Computed properties of TaVRh2 (P4/mmm)

TaVRh2 was built from TaVRu2 (P4/mmm; itself made from VRu by substitution) by replacing Ru by Rh.

We optimised the atoms and lattice with plane-wave PBEsol in VASP, keeping the symmetry. For comparison we relaxed it with the machine-learned potential PET-OMat-S.

Computing times, on virtual CPUs of a shared server
Method | k-points | One run
PBEsol (VASP) | 13×13×6 | 78 s on 1 CPU
PET-OMat-S | n/a | under 1 s on 1 CPU
One run is the wall time to compute the 4-atom cell from scratch, at fixed geometry with those k-points, plus any analysis of its bands, orbitals and charges, which differs between methods.

The density of states is a broadened average over interpolated bands, and can be 20% or more from the value at the Fermi level itself. The Fermi velocity is from interpolated bands, which at times puts it 10 to 20% too low.

data_TaVRh2
_symmetry_space_group_name_H-M 'P4/mmm'
_symmetry_Int_Tables_number 123
_cell_length_a 2.785
_cell_length_b 2.785
_cell_length_c 7.362
_cell_angle_alpha 90
_cell_angle_beta 90
_cell_angle_gamma 90
loop_
_atom_site_label
_atom_site_fract_x
_atom_site_fract_y
_atom_site_fract_z
V1 0.5 0.5 0.5
Rh1 0 0 0.2695
Ta1 0.5 0.5 0

Property | PBEsol | PET-OMat-S
Formation energy (eV/atom) | −0.420 | −0.413
Volume per atom (Å³) | 14.28 | 14.79
Bulk modulus (GPa) | n/a | 222
Density of states at E_F (states/eV per atom) | 0.93 | n/a
Mean Fermi velocity (10⁵ m/s) | 3.9 | n/a

It has no band gap in PBEsol, and the states at the Fermi level are mainly V d and Rh d.

At 0 K, PET-OMat-S finds it unstable, with imaginary vibration in a supercell of 64 atoms (down to 35i cm⁻¹).